Relaxed structures: AuInSn

Films of AuInSn with (110) faces were cut to different thicknesses. Each has the bulk's composition, and bare surfaces. The in-plane lattice was held at the bulk's, and all atoms relaxed.

AuInSn (I4mm), relaxed in PBE (VASP):
{"group": "I4mm", "cell": {"a": 3.366, "c": 12.605}, "sites": [["Au", "2a", 0, 0, 0.3331], ["In", "2a", 0, 0, 0.6844], ["Sn", "2a", 0, 0, 0.9824]]}

The (110) surface of AuInSn (I4mm), 4.7 Å film, relaxed in PBE (VASP):
6
Lattice="6.7371 -0.0216 0 -1.667 4.4582 0 0 0 15.3287" pbc="T T F"
Au 1.99 0.744 6.394
In 2.772 3.577 6.427
Sn -0.525 2.344 6.558
Sn 0.308 0.115 8.77
In 3.606 1.348 8.902
Au 1.156 2.973 8.935

The (110) surface of AuInSn (I4mm), 7.0 Å film, relaxed in PBE (VASP):
9
Lattice="6.7371 -0.0216 0 -1.667 4.4582 0 0 0 17.6573" pbc="T T F"
Sn -0.294 2.431 6.169
In 2.86 3.61 6.407
Au 1.979 0.74 6.572
Sn 0.039 0.015 8.829
In 3.688 1.379 8.829
Au 0.727 2.812 8.829
Au 1.979 0.74 11.085
In 2.86 3.61 11.251
Sn -0.294 2.431 11.489

The (110) surface of AuInSn (I4mm), 9.3 Å film, relaxed in PBE (VASP):
12
Lattice="6.7371 -0.0216 0 -1.667 4.4582 0 0 0 19.986" pbc="T T F"
Au 2.333 0.872 6.223
Sn -0.02 2.533 6.223
In 3.043 3.679 6.252
Sn 5.011 4.414 8.532
In 3.391 1.268 8.827
Au 0.619 2.772 8.975
Au 1.453 0.543 11.011
In 2.557 3.497 11.158
Sn 5.844 2.185 11.454
In 3.877 1.45 13.734
Sn 0.813 0.304 13.763
Au 1.499 3.101 13.763

The (110) surface of AuInSn (I4mm), 11.6 Å film, relaxed in PBE (VASP):
15
Lattice="6.7371 -0.0216 0 -1.667 4.4582 0 0 0 22.3146" pbc="T T F"
Sn 0.196 2.614 5.865
Au 2.601 0.973 6.055
In 3.311 3.779 6.135
Sn 0.29 0.108 8.333
Au 0.992 2.912 8.542
In 3.507 1.311 8.753
Au 0.719 0.269 11.157
Sn 5.267 1.969 11.157
In 1.807 3.217 11.157
In 3.507 1.311 13.562
Au 0.992 2.912 13.773
Sn 0.29 0.108 13.982
In 3.311 3.779 16.18
Au 2.601 0.973 16.259
Sn 0.196 2.614 16.45
